Relaxed structures: Mg3ZnO4

One point defect at a time was put into Mg3ZnO4: O vacancy (next to 4 Mg and 2 Zn); Zn vacancy; Mg vacancy. The perfect cell has 32 atoms. Its lattice was held, and the atoms relaxed.

A neutral Zn vacancy in Mg3ZnO4 (Pm-3m), 32-atom cell, spin-polarized, relaxed in PBEsol (Quantum ESPRESSO):
{"group": "Im-3m", "cell": {"a": 8.459}, "sites": [["Mg", "24h", 0, 0.2468, 0.2468], ["O", "8c", 0.25, 0.25, 0.25], ["O", "12d", 0, 0.25, 0.5], ["O", "12e", 0, 0, 0.2669], ["Zn", "6b", 0, 0, 0.5]]}
